Relaxed structures: InAl2P3

One point defect at a time was put into InAl2P3: Al interstitial; In interstitial. The perfect cell has 30 atoms. Its lattice was held, and the atoms relaxed.

A neutral Al interstitial in InAl2P3 (I-4m2), 30-atom cell, relaxed in LDA (VASP):
{"group": "I-4", "cell": {"a": 8.807, "c": 16.697}, "sites": [["Al", "2b", 0, 0, 0.5], ["Al", "4e", 0, 0, 0.3285], ["Al", "8g", 0.094, 0.2963, 0.8263], ["Al", "8g", 0.1015, 0.2998, 0.1721], ["In", "2a", 0, 0, 0], ["In", "8g", 0.1054, 0.3139, 0.4998], ["P", "2d", 0, 0.5, 0.75], ["P", "4f", 0, 0.5, 0.0962], ["P", "8g", 0.0982, 0.8006, 0.2507], ["P", "8g", 0.1004, 0.8041, 0.9063], ["P", "8g", 0.1021, 0.7941, 0.5923]]}

A neutral In interstitial in InAl2P3 (I-4m2), 30-atom cell, relaxed in LDA (VASP):
31
Lattice="3.9388 7.8776 0 -7.8776 3.9388 0 1.9694 -5.9082 8.3485" pbc="T T T"
In 1.94 6.11 0.119
In -5.941 5.79 0.155
P -3.91 2.014 1.468
P -3.854 9.774 1.451
P -3.895 5.935 1.562
P -0.048 6.101 1.603
P -0.06 1.873 1.664
Al 0.088 4.016 2.688
Al 0.076 -0.147 2.829
Al -3.882 3.929 2.807
Al -3.897 7.894 2.857
Al -0.021 8.038 2.89
P -1.852 4.028 4.014
P -1.917 -0.082 4.053
P 1.981 3.951 4.109
P 2.044 -0.025 4.162
P -1.959 7.953 4.225
Al -1.159 1.972 4.924
Al -2.096 -1.973 5.437
Al 2.153 1.979 5.418
Al -1.917 5.922 5.436
Al 1.762 -1.925 5.544
In -3.125 1.968 6.479
P -0.227 -1.955 6.782
P -3.981 -1.932 6.796
P 0.276 1.943 6.763
P 4.052 1.988 6.754
P 2.67 -1.93 7.733
In 0.059 3.926 8.242
In 0.059 -3.922 8.307
In 0.015 -0.004 8.317
